Relaxed structures: RuNiSnSi

Films of RuNiSnSi with (100) faces were cut to different thicknesses. Each has the bulk's composition, and bare surfaces. Indices refer to the conventional cell of the ordered crystal (Pmn21). The in-plane lattice was held at the bulk's, and all atoms relaxed.

The (100) surface of RuNiSnSi (Pmn21), 3.7 Å film, relaxed in PBE:
8
Lattice="5.5246 0 0 0 6.2755 0 0 0 14.8412" pbc="T T F"
Sn 4.143 3.138 5.595
Si 1.381 0 7.083
Ru 0 1.804 7.421
Ni 2.762 1.776 7.421
Ni 0 4.5 7.42
Ru 2.762 4.472 7.421
Si 4.144 0 7.758
Sn 1.381 3.138 9.246

The (100) surface of RuNiSnSi (Pmn21), 5.5 Å film, relaxed in PBE:
12
Lattice="5.5246 0 0 0 6.2755 0 0 0 16.6824" pbc="T T F"
Ru 5.424 1.199 6.388
Sn 4.114 3.512 6.518
Si 1.38 5.778 6.703
Ni 2.818 1.215 6.773
Si 4.385 0.663 8.341
Sn 1.234 2.566 8.341
Ni 5.521 4.929 8.341
Ru 2.824 5.01 8.341
Ni 2.818 1.215 9.909
Si 1.38 5.778 9.979
Sn 4.114 3.512 10.164
Ru 5.424 1.199 10.295

The (100) surface of RuNiSnSi (Pmn21), 7.4 Å film, relaxed in PBE:
16
Lattice="5.5246 0 0 0 6.2755 0 0 0 18.5236" pbc="T T F"
Sn 4.219 3.544 6.535
Si 1.389 5.778 6.532
Ni 2.798 1.246 6.695
Ru 5.427 1.231 6.65
Ru 2.773 5.042 8.204
Sn 1.392 2.666 8.34
Ni 5.508 5.167 8.254
Si 4.118 0.741 8.459
Si 1.356 5.535 10.065
Sn 4.154 3.61 10.184
Ni 2.745 1.108 10.27
Ru 0.011 1.233 10.319
Ni 0.036 5.03 11.829
Ru 2.665 5.045 11.874
Si 4.151 0.497 11.991
Sn 1.457 2.731 11.989
